Computed properties of SnPtSSeTe2 (P3m1)

This crystal was built from Pt2SSeTe2 (P3m1; itself made from PtSe2 by substitution) by making a 1 + 1 superlattice of Pt and Sn (0001) planes.

How was it computed?
The geometry is from PBE+D3(BJ) (GPAW, 550 eV cutoff) under symmetry constraints. Single-point runs followed with r2SCAN (VASP).

Computing times, on virtual CPUs of a shared server
Method | k-points | One run
PBE+D3(BJ) (GPAW) | 11×11×4 | 4.3 min on 2 CPUs
r2SCAN (VASP) | 11×11×4 | not given
One run is the wall time to compute the 6-atom cell from scratch, at fixed geometry with those k-points, plus any analysis of its bands, orbitals and charges, which differs between methods.

The density of states is a broadened average over interpolated bands, and can be 20% or more from the value at the Fermi level itself. The formation energy's elemental references include the S8 molecule.

Where are the atoms?
The crystal is trigonal (P3m1). Its primitive cell in extended XYZ format, in Å:
6
Lattice="3.946 0 0 -1.973 3.4173 0 0 0 10.5022" pbc="T T T"
S 1.973 1.139 1.704
Se 0 0 3.827
Te 0 0 8.94
Te 1.973 1.139 6.417
Sn 0 2.278 0.31
Pt 0 2.278 5.058

What does the calculation predict?
Property | PBE+D3(BJ) | r2SCAN
Formation energy (eV/atom) | −0.307 | n/a
Volume per atom (Å³) | 23.60 | n/a
Density of states within 0.4 eV of E_F (states/eV per atom) | 0.39 | 0.34

It has no band gap in PBE+D3(BJ).